Relaxed structures: CrVAs2

In CrVAs2, every As atom was replaced by P, Sb or Bi. Each began in the structure of CrVAs2, and the atoms and the lattice relaxed within its symmetry.

CrVP2 (P-3m1), held on the lattice of CrVAs2, spin-polarized, relaxed in PBEsol (GPAW):
{"group": "P-3m1", "cell": {"a": 3.495, "c": 5.827}, "sites": [["Cr", "1a", 0, 0, 0], ["P", "2d", "1/3", "2/3", 0.2451], ["V", "1b", 0, 0, 0.5]]}
